Relaxed structures: Te

One point defect at a time was put into pure Te: Te vacancy; Te interstitial; O interstitial. The perfect cell has 27 atoms. Its lattice was held, and the atoms relaxed.

A neutral Te vacancy in Te (P3121), 27-atom cell, relaxed in PBE+D3(BJ) (VASP):
{"group": "C2", "cell": {"a": 14.082, "b": 12.948, "c": 9.565, "beta": 96.54}, "sites": [["Te", "2a", 0, 0.1133, 0], ["Te", "2a", 0, 0.4623, 0], ["Te", "4c", 0.0616, 0.6096, 0.802], ["Te", "4c", 0.0631, 0.2671, 0.797], ["Te", "4c", 0.0638, 0.9227, 0.8109], ["Te", "4c", 0.1006, 0.7761, 0.5436], ["Te", "4c", 0.1013, 0.4409, 0.5432], ["Te", "4c", 0.1017, 0.1047, 0.54], ["Te", "4c", 0.1634, 0.292, 0.3405], ["Te", "4c", 0.1663, 0.9614, 0.3324], ["Te", "4c", 0.1689, 0.6294, 0.3332], ["Te", "4c", 0.2327, 0.77, 0.1273], ["Te", "4c", 0.2336, 0.105, 0.1291], ["Te", "4c", 0.2346, 0.4362, 0.132]]}

A neutral Te interstitial in Te (P3121), 27-atom cell, relaxed in PBE+D3(BJ) (VASP):
28
Lattice="-6.4739 -3.7377 5.9672 0 7.4754 5.9672 -6.4739 3.7377 -5.9672" pbc="T T T"
Te -5.025 2.768 -4.283
Te -6.109 5.292 -3.908
Te -7.376 4.776 -1.406
Te -2.754 2.711 -0.084
Te -11.068 2.839 -0.126
Te -4.863 6.343 0.02
Te -7.018 2.378 0.109
Te -5.186 3.653 1.911
Te -1.181 4.097 1.88
Te -7.44 7.379 1.865
Te -7.3 -0.119 2.027
Te -2.924 0 2.035
Te -9.333 3.774 2.023
Te -3.002 7.425 2.042
Te -4.892 1.205 3.816
Te -9.24 1.062 3.924
Te -11.314 4.707 3.936
Te -9.154 8.545 3.886
Te -6.974 4.899 3.955
Te -3.048 4.917 4.06
Te -4.909 8.387 4.088
Te -0.712 6.08 5.783
Te -8.944 6.318 5.768
Te -7.065 2.73 5.892
Te -3.054 2.762 6.056
Te -4.839 6.343 6.165
Te -5.271 3.633 8.045
Te -7.096 4.702 10.082

A neutral O interstitial in Te (P3121), 27-atom cell, relaxed in PBE+D3(BJ) (VASP):
28
Lattice="-6.4739 -3.7377 5.9672 0 7.4754 5.9672 -6.4739 3.7377 -5.9672" pbc="T T T"
Te -5.228 3.745 -3.936
Te -7.08 4.811 -2.006
Te -6.985 2.645 -0.068
Te -2.775 2.676 0.007
Te -9.264 6.314 0.027
Te -4.978 6.415 0.109
Te -9.343 3.505 1.722
Te -7.411 -0.11 1.966
Te -3.133 -0.025 2.011
Te -5.227 3.697 2.018
Te -0.994 3.72 2.039
Te -7.442 7.391 2.006
Te -3.087 7.414 2.002
O -10.955 3.524 2.947
Te -9.214 1.008 3.939
Te -4.967 1.02 3.975
Te -7.116 4.735 3.975
Te -2.852 4.729 4.018
Te -9.279 8.456 3.976
Te -4.914 8.473 3.967
Te -11.696 4.872 4.251
Te -4.887 -1.126 5.855
Te -7.096 2.639 5.981
Te -9.308 6.344 5.96
Te -4.945 6.368 5.974
Te -0.674 6.476 6.064
Te -5.278 3.675 7.989
Te -7.126 4.789 9.947
